Relaxed structures: NiAg11Sn4

In NiAg11Sn4, one Ag atom in 22 (site 1 of 7) was replaced by In or Au. All runs used one cell of 32 atoms, in which the atoms and the lattice relaxed.

NiAg11Sn4 (Pmm2), relaxed in HSE06:
{"group": "Pmm2", "cell": {"a": 4.77, "b": 5.898, "c": 10.516}, "sites": [["Ag", "1a", 0, 0, 0.1641], ["Ag", "1a", 0, 0, 0.6663], ["Ag", "1d", 0.5, 0.5, 0.334], ["Ag", "2g", 0, 0.251, 0.4227], ["Ag", "2g", 0, 0.2548, 0.9192], ["Ag", "2h", 0.5, 0.2532, 0.5842], ["Ag", "2h", 0.5, 0.2555, 0.0741], ["Ni", "1d", 0.5, 0.5, 0.8133], ["Sn", "1b", 0, 0.5, 0.1685], ["Sn", "1b", 0, 0.5, 0.6834], ["Sn", "1c", 0.5, 0, 0.3365], ["Sn", "1c", 0.5, 0, 0.8338]]}

In substituting for Ag (site 1 of 7) in NiAg11Sn4 (Pmm2), 1 in 22, relaxed in r2SCAN:
{"group": "Fmm2", "cell": {"a": 9.467, "b": 11.922, "c": 21.032}, "sites": [["Ag", "4a", 0, 0, 0.1686], ["Ag", "4a", 0, 0, 0.4186], ["Ag", "4a", 0, 0, 0.6693], ["Ag", "8b", 0.25, 0.25, 0.0818], ["Ag", "8c", 0, 0.1249, 0.5391], ["Ag", "8c", 0, 0.1265, 0.791], ["Ag", "8c", 0, 0.1289, 0.0421], ["Ag", "8c", 0, 0.1297, 0.2878], ["Ag", "16e", 0.2484, 0.1289, 0.4581], ["Ag", "16e", 0.2486, 0.129, 0.7127], ["In", "4a", 0, 0, 0.9238], ["Ni", "8b", 0.25, 0.25, 0.3409], ["Sn", "8c", 0, 0.2436, 0.4063], ["Sn", "8c", 0, 0.2489, 0.666], ["Sn", "8d", 0.245, 0, 0.3307], ["Sn", "8d", 0.2493, 0, 0.5827]]}

In substituting for Ag (site 1 of 7) in NiAg11Sn4 (Pmm2), 1 in 22, relaxed in PBEsol:
{"group": "Fmm2", "cell": {"a": 9.388, "b": 11.783, "c": 20.735}, "sites": [["Ag", "4a", 0, 0, 0.1685], ["Ag", "4a", 0, 0, 0.4185], ["Ag", "4a", 0, 0, 0.6696], ["Ag", "8b", 0.25, 0.25, 0.0818], ["Ag", "8c", 0, 0.1248, 0.5391], ["Ag", "8c", 0, 0.1262, 0.7916], ["Ag", "8c", 0, 0.1285, 0.0423], ["Ag", "8c", 0, 0.1295, 0.288], ["Ag", "16e", 0.2488, 0.129, 0.7124], ["Ag", "16e", 0.2491, 0.1288, 0.4578], ["In", "4a", 0, 0, 0.9241], ["Ni", "8b", 0.25, 0.25, 0.3387], ["Sn", "8c", 0, 0.243, 0.4071], ["Sn", "8c", 0, 0.2485, 0.6658], ["Sn", "8d", 0.2441, 0, 0.3308], ["Sn", "8d", 0.2489, 0, 0.5837]]}

In substituting for Ag (site 1 of 7) in NiAg11Sn4 (Pmm2), 1 in 22, relaxed in HSE06:
{"group": "Fmm2", "cell": {"a": 9.513, "b": 11.963, "c": 21.079}, "sites": [["Ag", "4a", 0, 0, 0.1677], ["Ag", "4a", 0, 0, 0.4173], ["Ag", "4a", 0, 0, 0.6683], ["Ag", "8b", 0.25, 0.25, 0.0829], ["Ag", "8c", 0, 0.125, 0.5392], ["Ag", "8c", 0, 0.1264, 0.7912], ["Ag", "8c", 0, 0.1287, 0.0421], ["Ag", "8c", 0, 0.1297, 0.2879], ["Ag", "16e", 0.2486, 0.1285, 0.458], ["Ag", "16e", 0.2486, 0.1286, 0.7121], ["In", "4a", 0, 0, 0.9231], ["Ni", "8b", 0.25, 0.25, 0.3424], ["Sn", "8c", 0, 0.2436, 0.4065], ["Sn", "8c", 0, 0.2491, 0.6664], ["Sn", "8d", 0.2452, 0, 0.3307], ["Sn", "8d", 0.2491, 0, 0.5823]]}

Au substituting for Ag (site 1 of 7) in NiAg11Sn4 (Pmm2), 1 in 22, relaxed in r2SCAN:
{"group": "Fmm2", "cell": {"a": 9.511, "b": 11.726, "c": 21.0}, "sites": [["Ag", "4a", 0, 0, 0.1695], ["Ag", "4a", 0, 0, 0.4171], ["Ag", "4a", 0, 0, 0.6682], ["Ag", "8b", 0.25, 0.25, 0.0819], ["Ag", "8c", 0, 0.1249, 0.0389], ["Ag", "8c", 0, 0.1256, 0.5381], ["Ag", "8c", 0, 0.1276, 0.2906], ["Ag", "8c", 0, 0.1277, 0.7891], ["Ag", "16e", 0.2481, 0.1272, 0.4582], ["Ag", "16e", 0.2498, 0.1282, 0.7137], ["Au", "4a", 0, 0, 0.9172], ["Ni", "8b", 0.25, 0.25, 0.3416], ["Sn", "8c", 0, 0.2471, 0.9079], ["Sn", "8c", 0, 0.2494, 0.1653], ["Sn", "8d", 0.2486, 0, 0.8336], ["Sn", "8d", 0.2492, 0, 0.583]]}

Au substituting for Ag (site 1 of 7) in NiAg11Sn4 (Pmm2), 1 in 22, relaxed in PBEsol:
{"group": "Fmm2", "cell": {"a": 9.428, "b": 11.605, "c": 20.698}, "sites": [["Ag", "4a", 0, 0, 0.1691], ["Ag", "4a", 0, 0, 0.4172], ["Ag", "4a", 0, 0, 0.6682], ["Ag", "8b", 0.25, 0.25, 0.0821], ["Ag", "8c", 0, 0.1248, 0.039], ["Ag", "8c", 0, 0.1253, 0.5384], ["Ag", "8c", 0, 0.1272, 0.2906], ["Ag", "8c", 0, 0.1272, 0.7898], ["Ag", "16e", 0.2486, 0.1275, 0.4581], ["Ag", "16e", 0.2498, 0.1281, 0.7135], ["Au", "4a", 0, 0, 0.9173], ["Ni", "8b", 0.25, 0.25, 0.3395], ["Sn", "8c", 0, 0.2483, 0.9086], ["Sn", "8c", 0, 0.2496, 0.1654], ["Sn", "8d", 0.2491, 0, 0.8337], ["Sn", "8d", 0.2495, 0, 0.5837]]}

Au substituting for Ag (site 1 of 7) in NiAg11Sn4 (Pmm2), 1 in 22, relaxed in HSE06:
{"group": "Fmm2", "cell": {"a": 9.538, "b": 11.758, "c": 21.107}, "sites": [["Ag", "4a", 0, 0, 0.1685], ["Ag", "4a", 0, 0, 0.4165], ["Ag", "4a", 0, 0, 0.6675], ["Ag", "8b", 0.25, 0.25, 0.083], ["Ag", "8c", 0, 0.1247, 0.0388], ["Ag", "8c", 0, 0.1257, 0.5384], ["Ag", "8c", 0, 0.1274, 0.7893], ["Ag", "8c", 0, 0.1277, 0.2905], ["Ag", "16e", 0.2486, 0.1268, 0.4583], ["Ag", "16e", 0.2497, 0.1276, 0.7132], ["Au", "4a", 0, 0, 0.9162], ["Ni", "8b", 0.25, 0.25, 0.3431], ["Sn", "8c", 0, 0.2471, 0.9076], ["Sn", "8c", 0, 0.2494, 0.1655], ["Sn", "8d", 0.2486, 0, 0.8338], ["Sn", "8d", 0.2492, 0, 0.5827]]}
